Relaxed structures: Pd3Ag2Sn

In Pd3Ag2Sn, every Sn atom was replaced by Sb, Pb or Bi. Each began in the structure of Pd3Ag2Sn, and the atoms and the lattice relaxed within its symmetry.

Pd3Ag2Sn (Cmmm), relaxed in PBEsol (our DFT code):
{"group": "Cmmm", "cell": {"a": 4.201, "b": 12.253, "c": 3.743}, "sites": [["Ag", "4j", 0, 0.1724, 0.5], ["Pd", "2a", 0, 0, 0], ["Pd", "4i", 0, 0.339, 0], ["Sn", "2c", 0, 0.5, 0.5]]}

Pd3Ag2Sn (Cmmm), relaxed in OFR2 (VASP):
{"group": "Cmmm", "cell": {"a": 4.218, "b": 12.289, "c": 3.741}, "sites": [["Ag", "4j", 0, 0.1729, 0.5], ["Pd", "2a", 0, 0, 0], ["Pd", "4i", 0, 0.3396, 0], ["Sn", "2c", 0, 0.5, 0.5]]}

Pd3Ag2Sn (Cmmm), relaxed in optB88-vdW (SIESTA):
{"group": "Cmmm", "cell": {"a": 4.304, "b": 12.565, "c": 3.798}, "sites": [["Ag", "4j", 0, 0.1732, 0.5], ["Pd", "2a", 0, 0, 0], ["Pd", "4i", 0, 0.3389, 0], ["Sn", "2c", 0, 0.5, 0.5]]}

Pd3Ag2Sb (Cmmm), relaxed in PBEsol (our DFT code) (doubtful: it relaxed to a cell whose proportions differ from the given one's by over 8%):
{"group": "Cmmm", "cell": {"a": 4.201, "b": 12.359, "c": 3.752}, "sites": [["Ag", "4j", 0, 0.1745, 0.5], ["Pd", "2a", 0, 0, 0], ["Pd", "4i", 0, 0.3405, 0], ["Sb", "2c", 0, 0.5, 0.5]]}

Pd3Ag2Sb (Cmmm), relaxed in OFR2 (VASP):
{"group": "Cmmm", "cell": {"a": 4.239, "b": 12.497, "c": 3.71}, "sites": [["Ag", "4j", 0, 0.1758, 0.5], ["Pd", "2a", 0, 0, 0], ["Pd", "4i", 0, 0.3418, 0], ["Sb", "2c", 0, 0.5, 0.5]]}

Pd3Ag2Sb (Cmmm), relaxed in optB88-vdW (SIESTA):
{"group": "Cmmm", "cell": {"a": 4.365, "b": 12.937, "c": 3.7}, "sites": [["Ag", "4j", 0, 0.1761, 0.5], ["Pd", "2a", 0, 0, 0], ["Pd", "4i", 0, 0.3405, 0], ["Sb", "2c", 0, 0.5, 0.5]]}

Pd3Ag2Pb (Cmmm), relaxed in PBEsol (our DFT code):
{"group": "Cmmm", "cell": {"a": 4.203, "b": 12.376, "c": 3.825}, "sites": [["Ag", "4j", 0, 0.173, 0.5], ["Pb", "2c", 0, 0.5, 0.5], ["Pd", "2a", 0, 0, 0], ["Pd", "4i", 0, 0.334, 0]]}

Pd3Ag2Pb (Cmmm), relaxed in OFR2 (VASP):
{"group": "Cmmm", "cell": {"a": 4.218, "b": 12.415, "c": 3.827}, "sites": [["Ag", "4j", 0, 0.1734, 0.5], ["Pb", "2c", 0, 0.5, 0.5], ["Pd", "2a", 0, 0, 0], ["Pd", "4i", 0, 0.3343, 0]]}

Pd3Ag2Pb (Cmmm), relaxed in optB88-vdW (SIESTA):
{"group": "Cmmm", "cell": {"a": 4.298, "b": 12.729, "c": 3.895}, "sites": [["Ag", "4j", 0, 0.1734, 0.5], ["Pb", "2c", 0, 0.5, 0.5], ["Pd", "2a", 0, 0, 0], ["Pd", "4i", 0, 0.3324, 0]]}

Pd3Ag2Bi (Cmmm), relaxed in r2SCAN (our DFT code):
{"group": "Cmmm", "cell": {"a": 4.247, "b": 12.593, "c": 3.897}, "sites": [["Ag", "4j", 0, 0.1754, 0.5], ["Bi", "2c", 0, 0.5, 0.5], ["Pd", "2a", 0, 0, 0], ["Pd", "4i", 0, 0.3342, 0]]}

Pd3Ag2Bi (Cmmm), relaxed in PBEsol (our DFT code):
{"group": "Cmmm", "cell": {"a": 4.174, "b": 12.408, "c": 3.902}, "sites": [["Ag", "4j", 0, 0.1745, 0.5], ["Bi", "2c", 0, 0.5, 0.5], ["Pd", "2a", 0, 0, 0], ["Pd", "4i", 0, 0.333, 0]]}

Pd3Ag2Bi (Cmmm), relaxed in OFR2 (VASP):
{"group": "Cmmm", "cell": {"a": 4.19, "b": 12.456, "c": 3.899}, "sites": [["Ag", "4j", 0, 0.175, 0.5], ["Bi", "2c", 0, 0.5, 0.5], ["Pd", "2a", 0, 0, 0], ["Pd", "4i", 0, 0.3333, 0]]}

Pd3Ag2Bi (Cmmm), relaxed in optB88-vdW (SIESTA):
{"group": "Cmmm", "cell": {"a": 4.285, "b": 12.752, "c": 3.965}, "sites": [["Ag", "4j", 0, 0.1749, 0.5], ["Bi", "2c", 0, 0.5, 0.5], ["Pd", "2a", 0, 0, 0], ["Pd", "4i", 0, 0.3312, 0]]}

Pd3Ag2Bi (Cmmm), held on the lattice of Pd3Ag2Sn, relaxed in r2SCAN (our DFT code):
{"group": "Cmmm", "cell": {"a": 4.273, "b": 12.43, "c": 3.732}, "sites": [["Ag", "4j", 0, 0.1744, 0.5], ["Bi", "2c", 0, 0.5, 0.5], ["Pd", "2a", 0, 0, 0], ["Pd", "4i", 0, 0.3342, 0]]}

Pd3Ag2Bi (Cmmm), held on the lattice of Pd3Ag2Sn, relaxed in PBEsol (our DFT code):
{"group": "Cmmm", "cell": {"a": 4.201, "b": 12.253, "c": 3.743}, "sites": [["Ag", "4j", 0, 0.1737, 0.5], ["Bi", "2c", 0, 0.5, 0.5], ["Pd", "2a", 0, 0, 0], ["Pd", "4i", 0, 0.3333, 0]]}

Pd3Ag2Bi (Cmmm), held on the lattice of Pd3Ag2Sn, relaxed in OFR2 (VASP):
{"group": "Cmmm", "cell": {"a": 4.218, "b": 12.289, "c": 3.741}, "sites": [["Ag", "4j", 0, 0.1741, 0.5], ["Bi", "2c", 0, 0.5, 0.5], ["Pd", "2a", 0, 0, 0], ["Pd", "4i", 0, 0.3335, 0]]}

Pd3Ag2Bi (Cmmm), held on the lattice of Pd3Ag2Sn, relaxed in optB88-vdW (SIESTA):
{"group": "Cmmm", "cell": {"a": 4.304, "b": 12.561, "c": 3.799}, "sites": [["Ag", "4j", 0, 0.1738, 0.5], ["Bi", "2c", 0, 0.5, 0.5], ["Pd", "2a", 0, 0, 0], ["Pd", "4i", 0, 0.3314, 0]]}
